Relaxed structures: Ta5P6

A uniaxial stress strained Ta5P6 along [11-20]. Positive strain is tensile. The atoms and the rest of the lattice relaxed, so that the only stress is the imposed one.

Ta5P6 (P63/mcm), +1% uniaxial strain along [11-20], relaxed in PBE (GPAW):
{"group": "Cmcm", "cell": {"a": 10.452, "b": 6.106, "c": 11.724}, "sites": [["P", "8f", 0, 0.3128, 0.1193], ["P", "16h", 0.1567, 0.158, 0.6191], ["Ta", "4c", 0, 0.3439, 0.75], ["Ta", "8e", 0.1664, 0.5, 0], ["Ta", "8g", 0.1712, 0.169, 0.25]]}

Ta5P6 (P63/mcm), +2% uniaxial strain along [11-20], relaxed in PBE (GPAW):
{"group": "Cmcm", "cell": {"a": 10.429, "b": 6.167, "c": 11.698}, "sites": [["P", "8f", 0, 0.3132, 0.1197], ["P", "16h", 0.1572, 0.1597, 0.6192], ["Ta", "4c", 0, 0.3446, 0.75], ["Ta", "8e", 0.1662, 0.5, 0], ["Ta", "8g", 0.1711, 0.1665, 0.25]]}

Ta5P6 (P63/mcm), +3% uniaxial strain along [11-20], relaxed in PBE (GPAW):
{"group": "Cmcm", "cell": {"a": 10.41, "b": 6.227, "c": 11.655}, "sites": [["P", "8f", 0, 0.3133, 0.1201], ["P", "16h", 0.1575, 0.1613, 0.6192], ["Ta", "4c", 0, 0.3456, 0.75], ["Ta", "8e", 0.1658, 0.5, 0], ["Ta", "8g", 0.1712, 0.164, 0.25]]}

Ta5P6 (P63/mcm), +3% uniaxial strain along [11-20], other dimensions held, relaxed in PBE (GPAW):
{"group": "Cmcm", "cell": {"a": 10.472, "b": 6.227, "c": 11.767}, "sites": [["P", "8f", 0, 0.3164, 0.1208], ["P", "16h", 0.1587, 0.1618, 0.6199], ["Ta", "4c", 0, 0.3429, 0.75], ["Ta", "8e", 0.1661, 0.5, 0], ["Ta", "8g", 0.1705, 0.1643, 0.25]]}
